Relaxed structures: Ce2CuO4

In Ce2CuO4, every Ce atom was replaced by Sc, Y or Nd. Each began in the structure of Ce2CuO4, and the atoms and the lattice relaxed within its symmetry.

Sc2CuO4 (I4/mmm), unstable to distortion according to a learned potential, relaxed in r2SCAN:
{"group": "I4/mmm", "cell": {"a": 3.697, "c": 10.829}, "sites": [["Cu", "2a", 0, 0, 0], ["O", "4c", 0, 0.5, 0], ["O", "4d", 0, 0.5, 0.25], ["Sc", "4e", 0, 0, 0.3454]]}

Nd2CuO4 (I4/mmm), spin-polarized, relaxed in r2SCAN:
{"group": "I4/mmm", "cell": {"a": 3.926, "c": 11.957}, "sites": [["Cu", "2a", 0, 0, 0], ["Nd", "4e", 0, 0, 0.3529], ["O", "4c", 0, 0.5, 0], ["O", "4d", 0, 0.5, 0.25]]}

Y2CuO4 (I4/mmm), held on the lattice of Ce2CuO4, relaxed in PBEsol:
{"group": "I4/mmm", "cell": {"a": 3.919, "c": 11.765}, "sites": [["Cu", "2a", 0, 0, 0], ["O", "4c", 0, 0.5, 0], ["O", "4d", 0, 0.5, 0.25], ["Y", "4e", 0, 0, 0.3465]]}

Y2CuO4 (I4/mmm), held on the lattice of Ce2CuO4, relaxed in r2SCAN:
{"group": "I4/mmm", "cell": {"a": 3.966, "c": 11.886}, "sites": [["Cu", "2a", 0, 0, 0], ["O", "4c", 0, 0.5, 0], ["O", "4d", 0, 0.5, 0.25], ["Y", "4e", 0, 0, 0.3462]]}
